Relaxed structures: SrCa3S4

A uniaxial stress strained SrCa3S4 along [110]. Positive strain is tensile. Indices refer to the conventional cell of the ordered crystal (P4/mmm). On the cubic axes of the simpler crystal in which Ca and Sr aren't told apart, [110] is of the type <100>. The atoms and the rest of the lattice relaxed, so that the only stress is the imposed one.

SrCa3S4 (P4/mmm), relaxed in BEEF-vdW (VASP):
{"group": "P4/mmm", "cell": {"a": 4.137, "c": 11.662}, "sites": [["Ca", "1b", 0, 0, 0.5], ["Ca", "2h", 0.5, 0.5, 0.2547], ["S", "1c", 0.5, 0.5, 0], ["S", "1d", 0.5, 0.5, 0.5], ["S", "2g", 0, 0, 0.2566], ["Sr", "1a", 0, 0, 0]]}

SrCa3S4 (P4/mmm), relaxed in LDA (GPAW):
{"group": "P4/mmm", "cell": {"a": 4.012, "c": 11.314}, "sites": [["Ca", "1b", 0, 0, 0.5], ["Ca", "2h", 0.5, 0.5, 0.2542], ["S", "1c", 0.5, 0.5, 0], ["S", "1d", 0.5, 0.5, 0.5], ["S", "2g", 0, 0, 0.2565], ["Sr", "1a", 0, 0, 0]]}

SrCa3S4 (P4/mmm), relaxed in r2SCAN+D3(BJ) (our DFT code):
{"group": "P4/mmm", "cell": {"a": 4.076, "c": 11.495}, "sites": [["Ca", "1b", 0, 0, 0.5], ["Ca", "2h", 0.5, 0.5, 0.2543], ["S", "1c", 0.5, 0.5, 0], ["S", "1d", 0.5, 0.5, 0.5], ["S", "2g", 0, 0, 0.2565], ["Sr", "1a", 0, 0, 0]]}

SrCa3S4 (P4/mmm), relaxed in vdW-DF2 (SIESTA):
{"group": "P4/mmm", "cell": {"a": 4.188, "c": 11.804}, "sites": [["Ca", "1b", 0, 0, 0.5], ["Ca", "2h", 0.5, 0.5, 0.255], ["S", "1c", 0.5, 0.5, 0], ["S", "1d", 0.5, 0.5, 0.5], ["S", "2g", 0, 0, 0.257], ["Sr", "1a", 0, 0, 0]]}

SrCa3S4 (P4/mmm), -1.5% uniaxial strain along [110], relaxed in r2SCAN (our DFT code):
{"group": "Cmmm", "cell": {"a": 5.712, "b": 5.812, "c": 11.589}, "sites": [["Ca", "2d", 0, 0, 0.5], ["Ca", "4l", 0, 0.5, 0.2545], ["S", "2b", 0, 0.5, 0], ["S", "2c", 0, 0.5, 0.5], ["S", "4k", 0, 0, 0.2565], ["Sr", "2a", 0, 0, 0]]}

SrCa3S4 (P4/mmm), -1.5% uniaxial strain along [110], relaxed in PBEsol (our DFT code):
{"group": "Cmmm", "cell": {"a": 5.648, "b": 5.746, "c": 11.457}, "sites": [["Ca", "2d", 0, 0, 0.5], ["Ca", "4l", 0, 0.5, 0.2543], ["S", "2b", 0, 0.5, 0], ["S", "2c", 0, 0.5, 0.5], ["S", "4k", 0, 0, 0.2564], ["Sr", "2a", 0, 0, 0]]}

SrCa3S4 (P4/mmm), -1.5% uniaxial strain along [110], relaxed in BEEF-vdW (VASP):
{"group": "Cmmm", "cell": {"a": 5.762, "b": 5.864, "c": 11.69}, "sites": [["Ca", "2d", 0, 0, 0.5], ["Ca", "4l", 0, 0.5, 0.2547], ["S", "2b", 0, 0.5, 0], ["S", "2c", 0, 0.5, 0.5], ["S", "4k", 0, 0, 0.2566], ["Sr", "2a", 0, 0, 0]]}

SrCa3S4 (P4/mmm), -1.5% uniaxial strain along [110], relaxed in r2SCAN+D3(BJ) (our DFT code):
{"group": "Cmmm", "cell": {"a": 5.678, "b": 5.776, "c": 11.519}, "sites": [["Ca", "2d", 0, 0, 0.5], ["Ca", "4l", 0, 0.5, 0.2544], ["S", "2b", 0, 0.5, 0], ["S", "2c", 0, 0.5, 0.5], ["S", "4k", 0, 0, 0.2565], ["Sr", "2a", 0, 0, 0]]}

SrCa3S4 (P4/mmm), -1.5% uniaxial strain along [110], relaxed in HSE06 (our DFT code):
{"group": "Cmmm", "cell": {"a": 5.711, "b": 5.812, "c": 11.591}, "sites": [["Ca", "2d", 0, 0, 0.5], ["Ca", "4l", 0, 0.5, 0.2545], ["S", "2b", 0, 0.5, 0], ["S", "2c", 0, 0.5, 0.5], ["S", "4k", 0, 0, 0.2564], ["Sr", "2a", 0, 0, 0]]}

SrCa3S4 (P4/mmm), -1.5% uniaxial strain along [110], relaxed in vdW-DF2 (SIESTA):
{"group": "Cmmm", "cell": {"a": 5.834, "b": 5.937, "c": 11.834}, "sites": [["Ca", "2d", 0, 0, 0.5], ["Ca", "4l", 0, 0.5, 0.255], ["S", "2b", 0, 0.5, 0], ["S", "2c", 0, 0.5, 0.5], ["S", "4k", 0, 0, 0.257], ["Sr", "2a", 0, 0, 0]]}

SrCa3S4 (P4/mmm), -0.75% uniaxial strain along [110], relaxed in r2SCAN (our DFT code):
{"group": "Cmmm", "cell": {"a": 5.756, "b": 5.805, "c": 11.576}, "sites": [["Ca", "2d", 0, 0, 0.5], ["Ca", "4l", 0, 0.5, 0.2545], ["S", "2b", 0, 0.5, 0], ["S", "2c", 0, 0.5, 0.5], ["S", "4k", 0, 0, 0.2565], ["Sr", "2a", 0, 0, 0]]}

SrCa3S4 (P4/mmm), -0.75% uniaxial strain along [110], relaxed in PBEsol (our DFT code):
{"group": "Cmmm", "cell": {"a": 5.691, "b": 5.74, "c": 11.445}, "sites": [["Ca", "2d", 0, 0, 0.5], ["Ca", "4l", 0, 0.5, 0.2543], ["S", "2b", 0, 0.5, 0], ["S", "2c", 0, 0.5, 0.5], ["S", "4k", 0, 0, 0.2564], ["Sr", "2a", 0, 0, 0]]}

SrCa3S4 (P4/mmm), -0.75% uniaxial strain along [110], relaxed in BEEF-vdW (VASP):
{"group": "Cmmm", "cell": {"a": 5.806, "b": 5.857, "c": 11.676}, "sites": [["Ca", "2d", 0, 0, 0.5], ["Ca", "4l", 0, 0.5, 0.2547], ["S", "2b", 0, 0.5, 0], ["S", "2c", 0, 0.5, 0.5], ["S", "4k", 0, 0, 0.2566], ["Sr", "2a", 0, 0, 0]]}

SrCa3S4 (P4/mmm), -0.75% uniaxial strain along [110], relaxed in r2SCAN+D3(BJ) (our DFT code):
{"group": "Cmmm", "cell": {"a": 5.721, "b": 5.77, "c": 11.507}, "sites": [["Ca", "2d", 0, 0, 0.5], ["Ca", "4l", 0, 0.5, 0.2543], ["S", "2b", 0, 0.5, 0], ["S", "2c", 0, 0.5, 0.5], ["S", "4k", 0, 0, 0.2565], ["Sr", "2a", 0, 0, 0]]}

SrCa3S4 (P4/mmm), -0.75% uniaxial strain along [110], relaxed in HSE06 (our DFT code):
{"group": "Cmmm", "cell": {"a": 5.754, "b": 5.805, "c": 11.577}, "sites": [["Ca", "2d", 0, 0, 0.5], ["Ca", "4l", 0, 0.5, 0.2545], ["S", "2b", 0, 0.5, 0], ["S", "2c", 0, 0.5, 0.5], ["S", "4k", 0, 0, 0.2564], ["Sr", "2a", 0, 0, 0]]}

SrCa3S4 (P4/mmm), -0.75% uniaxial strain along [110], relaxed in vdW-DF2 (SIESTA):
{"group": "Cmmm", "cell": {"a": 5.878, "b": 5.93, "c": 11.819}, "sites": [["Ca", "2d", 0, 0, 0.5], ["Ca", "4l", 0, 0.5, 0.255], ["S", "2b", 0, 0.5, 0], ["S", "2c", 0, 0.5, 0.5], ["S", "4k", 0, 0, 0.257], ["Sr", "2a", 0, 0, 0]]}

SrCa3S4 (P4/mmm), +0.75% uniaxial strain along [110], relaxed in r2SCAN (our DFT code):
{"group": "Cmmm", "cell": {"a": 5.792, "b": 5.843, "c": 11.551}, "sites": [["Ca", "2d", 0, 0, 0.5], ["Ca", "4l", 0, 0.5, 0.2545], ["S", "2b", 0, 0.5, 0], ["S", "2c", 0, 0.5, 0.5], ["S", "4k", 0, 0, 0.2566], ["Sr", "2a", 0, 0, 0]]}

SrCa3S4 (P4/mmm), +0.75% uniaxial strain along [110], relaxed in PBEsol (our DFT code):
{"group": "Cmmm", "cell": {"a": 5.728, "b": 5.777, "c": 11.421}, "sites": [["Ca", "2d", 0, 0, 0.5], ["Ca", "4l", 0, 0.5, 0.2543], ["S", "2b", 0, 0.5, 0], ["S", "2c", 0, 0.5, 0.5], ["S", "4k", 0, 0, 0.2564], ["Sr", "2a", 0, 0, 0]]}

SrCa3S4 (P4/mmm), +0.75% uniaxial strain along [110], relaxed in BEEF-vdW (VASP):
{"group": "Cmmm", "cell": {"a": 5.843, "b": 5.894, "c": 11.649}, "sites": [["Ca", "2d", 0, 0, 0.5], ["Ca", "4l", 0, 0.5, 0.2547], ["S", "2b", 0, 0.5, 0], ["S", "2c", 0, 0.5, 0.5], ["S", "4k", 0, 0, 0.2566], ["Sr", "2a", 0, 0, 0]]}

SrCa3S4 (P4/mmm), +0.75% uniaxial strain along [110], relaxed in r2SCAN+D3(BJ) (our DFT code):
{"group": "Cmmm", "cell": {"a": 5.759, "b": 5.808, "c": 11.484}, "sites": [["Ca", "2d", 0, 0, 0.5], ["Ca", "4l", 0, 0.5, 0.2543], ["S", "2b", 0, 0.5, 0], ["S", "2c", 0, 0.5, 0.5], ["S", "4k", 0, 0, 0.2565], ["Sr", "2a", 0, 0, 0]]}

SrCa3S4 (P4/mmm), +0.75% uniaxial strain along [110], relaxed in HSE06 (our DFT code):
{"group": "Cmmm", "cell": {"a": 5.791, "b": 5.841, "c": 11.55}, "sites": [["Ca", "2d", 0, 0, 0.5], ["Ca", "4l", 0, 0.5, 0.2545], ["S", "2b", 0, 0.5, 0], ["S", "2c", 0, 0.5, 0.5], ["S", "4k", 0, 0, 0.2564], ["Sr", "2a", 0, 0, 0]]}

SrCa3S4 (P4/mmm), +0.75% uniaxial strain along [110], relaxed in vdW-DF2 (SIESTA):
{"group": "Cmmm", "cell": {"a": 5.916, "b": 5.967, "c": 11.79}, "sites": [["Ca", "2d", 0, 0, 0.5], ["Ca", "4l", 0, 0.5, 0.255], ["S", "2b", 0, 0.5, 0], ["S", "2c", 0, 0.5, 0.5], ["S", "4k", 0, 0, 0.257], ["Sr", "2a", 0, 0, 0]]}

SrCa3S4 (P4/mmm), +1.5% uniaxial strain along [110], relaxed in r2SCAN (our DFT code):
{"group": "Cmmm", "cell": {"a": 5.786, "b": 5.886, "c": 11.539}, "sites": [["Ca", "2d", 0, 0, 0.5], ["Ca", "4l", 0, 0.5, 0.2545], ["S", "2b", 0, 0.5, 0], ["S", "2c", 0, 0.5, 0.5], ["S", "4k", 0, 0, 0.2566], ["Sr", "2a", 0, 0, 0]]}

SrCa3S4 (P4/mmm), +1.5% uniaxial strain along [110], relaxed in PBEsol (our DFT code):
{"group": "Cmmm", "cell": {"a": 5.722, "b": 5.82, "c": 11.41}, "sites": [["Ca", "2d", 0, 0, 0.5], ["Ca", "4l", 0, 0.5, 0.2543], ["S", "2b", 0, 0.5, 0], ["S", "2c", 0, 0.5, 0.5], ["S", "4k", 0, 0, 0.2565], ["Sr", "2a", 0, 0, 0]]}

SrCa3S4 (P4/mmm), +1.5% uniaxial strain along [110], relaxed in BEEF-vdW (VASP):
{"group": "Cmmm", "cell": {"a": 5.837, "b": 5.938, "c": 11.635}, "sites": [["Ca", "2d", 0, 0, 0.5], ["Ca", "4l", 0, 0.5, 0.2547], ["S", "2b", 0, 0.5, 0], ["S", "2c", 0, 0.5, 0.5], ["S", "4k", 0, 0, 0.2566], ["Sr", "2a", 0, 0, 0]]}

SrCa3S4 (P4/mmm), +1.5% uniaxial strain along [110], relaxed in LDA (GPAW):
{"group": "Cmmm", "cell": {"a": 5.663, "b": 5.76, "c": 11.292}, "sites": [["Ca", "2d", 0, 0, 0.5], ["Ca", "4l", 0, 0.5, 0.2542], ["S", "2b", 0, 0.5, 0], ["S", "2c", 0, 0.5, 0.5], ["S", "4k", 0, 0, 0.2565], ["Sr", "2a", 0, 0, 0]]}

SrCa3S4 (P4/mmm), +1.5% uniaxial strain along [110], relaxed in r2SCAN+D3(BJ) (our DFT code):
{"group": "Cmmm", "cell": {"a": 5.753, "b": 5.851, "c": 11.473}, "sites": [["Ca", "2d", 0, 0, 0.5], ["Ca", "4l", 0, 0.5, 0.2543], ["S", "2b", 0, 0.5, 0], ["S", "2c", 0, 0.5, 0.5], ["S", "4k", 0, 0, 0.2565], ["Sr", "2a", 0, 0, 0]]}

SrCa3S4 (P4/mmm), +1.5% uniaxial strain along [110], relaxed in HSE06 (our DFT code):
{"group": "Cmmm", "cell": {"a": 5.785, "b": 5.885, "c": 11.538}, "sites": [["Ca", "2d", 0, 0, 0.5], ["Ca", "4l", 0, 0.5, 0.2545], ["S", "2b", 0, 0.5, 0], ["S", "2c", 0, 0.5, 0.5], ["S", "4k", 0, 0, 0.2565], ["Sr", "2a", 0, 0, 0]]}

SrCa3S4 (P4/mmm), +1.5% uniaxial strain along [110], relaxed in vdW-DF2 (SIESTA):
{"group": "Cmmm", "cell": {"a": 5.909, "b": 6.012, "c": 11.776}, "sites": [["Ca", "2d", 0, 0, 0.5], ["Ca", "4l", 0, 0.5, 0.255], ["S", "2b", 0, 0.5, 0], ["S", "2c", 0, 0.5, 0.5], ["S", "4k", 0, 0, 0.2571], ["Sr", "2a", 0, 0, 0]]}

SrCa3S4 (P4/mmm), +1.5% uniaxial strain along [110], other dimensions held, relaxed in r2SCAN (our DFT code):
{"group": "Cmmm", "cell": {"a": 5.799, "b": 5.886, "c": 11.565}, "sites": [["Ca", "2d", 0, 0, 0.5], ["Ca", "4l", 0, 0.5, 0.2545], ["S", "2b", 0, 0.5, 0], ["S", "2c", 0, 0.5, 0.5], ["S", "4k", 0, 0, 0.2566], ["Sr", "2a", 0, 0, 0]]}

SrCa3S4 (P4/mmm), +1.5% uniaxial strain along [110], other dimensions held, relaxed in PBEsol (our DFT code):
{"group": "Cmmm", "cell": {"a": 5.734, "b": 5.82, "c": 11.433}, "sites": [["Ca", "2d", 0, 0, 0.5], ["Ca", "4l", 0, 0.5, 0.2544], ["S", "2b", 0, 0.5, 0], ["S", "2c", 0, 0.5, 0.5], ["S", "4k", 0, 0, 0.2565], ["Sr", "2a", 0, 0, 0]]}

SrCa3S4 (P4/mmm), +1.5% uniaxial strain along [110], other dimensions held, relaxed in BEEF-vdW (VASP):
{"group": "Cmmm", "cell": {"a": 5.85, "b": 5.938, "c": 11.662}, "sites": [["Ca", "2d", 0, 0, 0.5], ["Ca", "4l", 0, 0.5, 0.2547], ["S", "2b", 0, 0.5, 0], ["S", "2c", 0, 0.5, 0.5], ["S", "4k", 0, 0, 0.2567], ["Sr", "2a", 0, 0, 0]]}

SrCa3S4 (P4/mmm), +1.5% uniaxial strain along [110], other dimensions held, relaxed in r2SCAN+D3(BJ) (our DFT code):
{"group": "Cmmm", "cell": {"a": 5.764, "b": 5.851, "c": 11.496}, "sites": [["Ca", "2d", 0, 0, 0.5], ["Ca", "4l", 0, 0.5, 0.2544], ["S", "2b", 0, 0.5, 0], ["S", "2c", 0, 0.5, 0.5], ["S", "4k", 0, 0, 0.2566], ["Sr", "2a", 0, 0, 0]]}

SrCa3S4 (P4/mmm), +1.5% uniaxial strain along [110], other dimensions held, relaxed in HSE06 (our DFT code):
{"group": "Cmmm", "cell": {"a": 5.798, "b": 5.885, "c": 11.564}, "sites": [["Ca", "2d", 0, 0, 0.5], ["Ca", "4l", 0, 0.5, 0.2546], ["S", "2b", 0, 0.5, 0], ["S", "2c", 0, 0.5, 0.5], ["S", "4k", 0, 0, 0.2565], ["Sr", "2a", 0, 0, 0]]}

SrCa3S4 (P4/mmm), +1.5% uniaxial strain along [110], other dimensions held, relaxed in vdW-DF2 (SIESTA):
{"group": "Cmmm", "cell": {"a": 5.923, "b": 6.012, "c": 11.804}, "sites": [["Ca", "2d", 0, 0, 0.5], ["Ca", "4l", 0, 0.5, 0.255], ["S", "2b", 0, 0.5, 0], ["S", "2c", 0, 0.5, 0.5], ["S", "4k", 0, 0, 0.2571], ["Sr", "2a", 0, 0, 0]]}
